Crystal record: Al3As2Sb (Pmn21)

The starting structure is that of AlAs (F-43m), with 1/3 of the As replaced by Sb in one ordered arrangement.

We optimised the atoms and lattice with plane-wave r2SCAN in our DFT code, keeping the symmetry. We then ran the hybrid HSE06 (our DFT code) on the result.

Computing times, on virtual CPUs of a shared AMD EPYC server
Method | k-points | One run
r2SCAN (our DFT code) | 6×2×4 | 64 s on 1 CPU
revTPSS (VASP) | 6×2×4 | not given
HLE17 (VASP) | 6×2×4 | not given
HSEsol (VASP) | 3×1×2 | not given
HSE06 (our DFT code) | 5×2×3 | 2 min on 2 CPUs
One run is the wall time to compute the 12-atom cell from scratch, at fixed geometry with those k-points, plus any analysis of its bands, orbitals and charges, which differs between methods. Semilocal runs correct the energies, forces and stresses of HSE06 (our DFT code) for a coarse k-mesh, and a single run's time leaves them out.

Spin-orbit coupling is left out of the properties listed below, though the crystal holds Sb. For the thermal conductivity, force constants were fitted to randomly displaced supercells, with k-meshes of their own, for the phonons' Boltzmann equation with three-phonon, four-phonon and isotope scattering. The crystal is perfect, ordered and at its 0 K volume, and conduction and scattering by electrons are left out. With r2SCAN or PBEsol, half of about 90 measured crystals came within a fifth and nine in ten within a factor of 2, not counting the softest and most anharmonic, for which no value is given. A random alloy can conduct several times less than an ordered one, and tens of times less if its masses differ widely. A learned potential lacks long-range dipole forces, and is typically 10 to 25% from DFT. The HSE06 k-mesh is coarse, which can put its gap about 0.1 eV off.

Method | Band gap (eV) | Formation energy (eV/atom) | Volume per atom (Å³) | Mean lattice thermal conductivity at 300 K (W/(m K))
r2SCAN | 1.00 | −0.486 | 24.93 | 39.5
HSE06 | 1.27 | n/a | n/a | n/a

In r2SCAN the gap is nearly direct; the valence edge is mainly Sb p. PBEsol in our DFT code disagrees on the formation energy, giving −0.310 eV/atom. WC in the program GPAW disagrees on the band gap, giving 0.62 eV.

At 0 K, r2SCAN finds no imaginary vibration at the zone centre.

{"space_group": "Pmn21 (No. 31)", "abc_angstrom": [4.133, 12.44, 5.818], "angles": [90, 90, 90], "sites": [["Al", "2a", 0, 0.58, 0.0098], ["Al", "2a", 0, 0.2644, 0.0115], ["Al", "2a", 0, 0.9035, 0.9764], ["As", "2a", 0, 0.4215, 0.7519], ["As", "2a", 0, 0.7368, 0.7492], ["Sb", "2a", 0, 0.0893, 0.7512]]}